Relaxed structures: LiNiAl2

Hydrostatic pressure was applied to LiNiAl2. The atoms and the lattice relaxed at each pressure.

LiNiAl2 (Fm-3m), at 2 GPa, relaxed in PBE (VASP):
{"group": "Fm-3m", "cell": {"a": 5.851}, "sites": [["Al", "8c", 0.25, 0.25, 0.25], ["Li", "4b", 0, 0, 0.5], ["Ni", "4a", 0, 0, 0]]}

LiNiAl2 (Fm-3m), at 4 GPa, relaxed in PBE (VASP):
{"group": "Fm-3m", "cell": {"a": 5.818}, "sites": [["Al", "8c", 0.25, 0.25, 0.25], ["Li", "4b", 0, 0, 0.5], ["Ni", "4a", 0, 0, 0]]}

LiNiAl2 (Fm-3m), at 8 GPa, relaxed in PBE (VASP):
{"group": "Fm-3m", "cell": {"a": 5.758}, "sites": [["Al", "8c", 0.25, 0.25, 0.25], ["Li", "4b", 0, 0, 0.5], ["Ni", "4a", 0, 0, 0]]}
